Crystal record: TaW6 (I4/mmm)

The starting structure is that of W (Im-3m), with 1/7 of the W replaced by Ta in one ordered arrangement.

Method
The geometry is from PBE (VASP, 450 eV cutoff) under symmetry constraints. Values from the machine-learned potential PET-MAD-S 1.6 follow a separate relaxation.

Computing times, on virtual CPUs of a shared server
Method | k-points | One run
PBE (VASP) | 11×11×11 | 3.7 min on 2 CPUs
r2SCAN (VASP) | 11×11×11 | 3.8 min on 4 CPUs
PET-MAD-S 1.6 | n/a | under 1 s on 1 CPU
One run is the wall time to compute the 7-atom cell from scratch, at fixed geometry with those k-points, plus any analysis of its bands, orbitals and charges, which differs between methods.

The density of states is a broadened average over interpolated bands, and can be 20% or more from the value at the Fermi level itself. The k-mesh alone can make changes of about 3% in the density of states, so its trend here is hardly resolved.

Structure
The crystal is tetragonal (I4/mmm). Its primitive cell in extended XYZ format, in Å:
7
Lattice="0 -3.1984 0 -3.1984 0 0 1.5992 -1.5992 -11.2298" pbc="T T T"
Ta -1.599 -1.599 0
W -1.599 -1.599 -3.221
W 0 -3.198 -1.658
W -1.599 -1.599 -9.572
W 0 -3.198 -8.009
W -1.599 -1.599 -6.399
W 0 -3.198 -4.831

Stability
At 0 K, PBE finds no imaginary vibration at the zone centre.

Properties
Property | PBE | PET-MAD-S 1.6
Formation energy (eV/atom) | −0.058 | −0.037
Volume per atom (Å³) | 16.41 | 16.19
Bulk modulus (GPa) | n/a | 219
Density of states at E_F (states/eV per atom) | 0.35 | n/a
Highest phonon at Γ (cm⁻¹) | 207 | 198

It has no band gap in PBE, and the states at the Fermi level are mainly W d. With 15×15×15 k-points in place of 11×11×11, PBE gives a density of states at E_F of 0.38 states/eV per atom. The tight-binding model GFN1-xTB disagrees on the bulk modulus, giving 303 GPa. The force field EAM disagrees on the bulk modulus, giving 289 GPa.